Relaxed structures: Ca2NBr

One point defect at a time was put into strained Ca2NBr: N vacancy; Ca vacancy; Br interstitial. The perfect cell has 28 atoms. Its lattice was held, and the atoms relaxed.

Ca2NBr (R-3m), under +2.25% of biaxial strain in the (0001) plane (on the ordered crystal's own axes), relaxed in PBEsol (Quantum ESPRESSO):
{"group": "R-3m", "cell": {"a": 3.744, "c": 20.197}, "sites": [["Br", "3a", 0, 0, 0], ["Ca", "6c", 0, 0, 0.2258], ["N", "3b", 0, 0, 0.5]]}

A neutral N vacancy in Ca2NBr (R-3m), under +2.25% of biaxial strain in the (0001) plane (on the ordered crystal's own axes), 28-atom cell, relaxed in PBEsol (Quantum ESPRESSO):
{"group": "R-3", "cell": {"a": 9.907, "c": 20.197}, "sites": [["Br", "3a", 0, 0, 0], ["Br", "18f", 0.0502, 0.2359, 0.6655], ["Ca", "6c", 0, 0, 0.2253], ["Ca", "18f", 0.0467, 0.2376, 0.8938], ["Ca", "18f", 0.0521, 0.2573, 0.4386], ["N", "18f", 0.0477, 0.2386, 0.1665]]}

A neutral Ca vacancy in Ca2NBr (R-3m), under +2.25% of biaxial strain in the (0001) plane (on the ordered crystal's own axes), 28-atom cell, spin-polarized, relaxed in PBEsol (Quantum ESPRESSO):
{"group": "R3", "cell": {"a": 9.907, "c": 20.197}, "sites": [["Br", "3a", 0, 0, 0.9983], ["Br", "9b", 0.0508, 0.2427, 0.6656], ["Br", "9b", 0.1438, 0.7143, 0.9994], ["Ca", "3a", 0, 0, 0.2249], ["Ca", "9b", 0.0462, 0.2342, 0.8903], ["Ca", "9b", 0.0484, 0.2385, 0.4393], ["Ca", "9b", 0.1415, 0.7121, 0.7731], ["Ca", "9b", 0.1524, 0.7227, 0.2281], ["N", "3a", 0, 0, 0.4986], ["N", "9b", 0.0426, 0.2366, 0.1653], ["N", "9b", 0.1245, 0.7191, 0.5069]]}

A neutral Br interstitial in Ca2NBr (R-3m), under +2.25% of biaxial strain in the (0001) plane (on the ordered crystal's own axes), 28-atom cell, spin-polarized, relaxed in PBEsol (Quantum ESPRESSO):
{"group": "R3", "cell": {"a": 9.907, "c": 20.197}, "sites": [["Br", "3a", 0, 0, 0.1776], ["Br", "3a", 0, 0, 0.5685], ["Br", "9b", 0.0444, 0.4352, 0.9149], ["Br", "9b", 0.1376, 0.7047, 0.5736], ["Ca", "3a", 0, 0, 0.3395], ["Ca", "3a", 0, 0, 0.8002], ["Ca", "9b", 0.0451, 0.2338, 0.4627], ["Ca", "9b", 0.0483, 0.2418, 0.0138], ["Ca", "9b", 0.1149, 0.7205, 0.7959], ["Ca", "9b", 0.1486, 0.7134, 0.3446], ["N", "3a", 0, 0, 0.0539], ["N", "9b", 0.0447, 0.2324, 0.7406], ["N", "9b", 0.143, 0.7107, 0.0703]]}
